Relaxed structures: CuAl4

Hydrostatic pressure was applied to CuAl4. The atoms and the lattice relaxed at each pressure.

CuAl4 (Ccce), at 2.5 GPa, relaxed in PBEsol:
{"group": "Ccce", "origin": 2, "cell": {"a": 5.465, "b": 10.764, "c": 5.46}, "sites": [["Al", "16i", 0.181, 0.1186, 0.5608], ["Cu", "4a", 0, 0.25, 0.25]]}

CuAl4 (Ccce), at 5 GPa, relaxed in PBEsol:
{"group": "Ccce", "origin": 2, "cell": {"a": 5.416, "b": 10.678, "c": 5.414}, "sites": [["Al", "16i", 0.1793, 0.1181, 0.5616], ["Cu", "4a", 0, 0.25, 0.25]]}

CuAl4 (Ccce), at 7.5 GPa, relaxed in PBEsol:
{"group": "Ccce", "origin": 2, "cell": {"a": 5.372, "b": 10.601, "c": 5.373}, "sites": [["Al", "16i", 0.1778, 0.1177, 0.5621], ["Cu", "4a", 0, 0.25, 0.25]]}

CuAl4 (Ccce), at 10 GPa, relaxed in PBEsol:
{"group": "Ccce", "origin": 2, "cell": {"a": 5.331, "b": 10.531, "c": 5.337}, "sites": [["Al", "16i", 0.1765, 0.1173, 0.5625], ["Cu", "4a", 0, 0.25, 0.25]]}
